Relaxed structures: SrPbSn2O6

In SrPbSn2O6, every Sr atom was replaced by Ca or Ba. Each began in the structure of SrPbSn2O6, and the atoms and the lattice relaxed within its symmetry.

CaPbSn2O6 (Amm2), unstable to distortion according to a learned potential, relaxed in PBE (Quantum ESPRESSO):
{"group": "Amm2", "cell": {"a": 4.145, "b": 8.103, "c": 8.127}, "sites": [["Ca", "2a", 0, 0, 0.9665], ["O", "2b", 0.5, 0, 0.321], ["O", "2b", 0.5, 0, 0.717], ["O", "4d", 0, 0.2487, 0.2829], ["O", "4e", 0.5, 0.1841, 0.0105], ["Pb", "2a", 0, 0, 0.4904], ["Sn", "4e", 0.5, 0.2481, 0.2552]]}

BaPbSn2O6 (Amm2), relaxed in PBE (Quantum ESPRESSO):
{"group": "Amm2", "cell": {"a": 4.195, "b": 8.354, "c": 8.268}, "sites": [["Ba", "2a", 0, 0, 0.0022], ["O", "2b", 0.5, 0, 0.2941], ["O", "2b", 0.5, 0, 0.7458], ["O", "4d", 0, 0.2286, 0.2722], ["O", "4e", 0.5, 0.2218, 0.0105], ["Pb", "2a", 0, 0, 0.471], ["Sn", "4e", 0.5, 0.2466, 0.7567]]}
